Relaxed structures: Ni3In2Bi2

Films of Ni3In2Bi2 with (001) faces were cut to different thicknesses. Each has the bulk's composition, and bare surfaces. Indices refer to the conventional cell of the ordered crystal (C2/m). The in-plane lattice was held at the bulk's, and all atoms relaxed.

Ni3In2Bi2 (C2/m), relaxed in vdW-DF-C09 (SIESTA):
{"group": "C2/m", "cell": {"a": 12.414, "b": 4.181, "c": 5.422, "beta": 107.8}, "sites": [["Bi", "4i", 0.0747, 0.5, 0.3174], ["In", "4i", 0.1762, 0, 0.8216], ["Ni", "2a", 0, 0, 0], ["Ni", "4i", 0.2153, 0, 0.3387]]}

The (001) surface of Ni3In2Bi2 (C2/m), 5.1 Å film, relaxed in vdW-DF-C09 (SIESTA):
7
Lattice="6.5497 -0.0039 0 -1.3319 3.9629 0 0 0 16.4513" pbc="T T F"
Bi 1.237 2.621 6.607
Ni 3.508 1.179 6.892
In 4.385 3.679 7.038
Ni 1.548 0.52 8.226
In 3.928 1.32 9.413
Ni 4.806 3.821 9.559
Bi 0.527 2.382 9.844

The (001) surface of Ni3In2Bi2 (C2/m), 10.2 Å film, relaxed in vdW-DF-C09 (SIESTA):
14
Lattice="6.5497 -0.0039 0 -1.3319 3.9629 0 0 0 21.5743" pbc="T T F"
Bi 1.233 2.62 6.343
Ni 3.435 1.154 6.818
In 4.335 3.662 7.205
Ni 1.459 0.49 8.122
In 3.876 1.303 9.266
Bi 0.502 2.374 9.704
Ni 4.751 3.802 9.965
Ni 5.111 1.718 11.609
Bi 2.811 3.15 11.87
In 0.768 0.258 12.308
Ni 3.185 1.071 13.453
In 5.527 1.858 14.369
Ni 1.209 0.406 14.757
Bi 2.079 2.904 15.231

The (001) surface of Ni3In2Bi2 (C2/m), 15.4 Å film, relaxed in vdW-DF-C09 (SIESTA):
21
Lattice="6.5497 -0.0039 0 -1.3319 3.9629 0 0 0 26.6973" pbc="T T F"
Bi 1.235 2.62 6.355
Ni 3.438 1.156 6.798
In 4.342 3.665 7.177
Ni 1.459 0.49 8.109
In 3.889 1.307 9.231
Bi 0.48 2.367 9.688
Ni 4.774 3.81 9.966
Ni 5.124 1.722 11.619
Bi 2.792 3.144 11.705
In 0.745 0.251 12.413
Ni 3.096 1.041 13.349
In 5.447 1.831 14.284
Bi 2.068 2.9 14.992
Ni 1.068 0.359 15.078
Ni 0.087 2.234 16.731
Bi 4.38 3.677 17.009
In 2.303 0.774 17.466
Ni 4.733 1.591 18.589
In 0.518 2.38 19.52
Ni 2.754 0.926 19.9
Bi 3.626 3.424 20.342
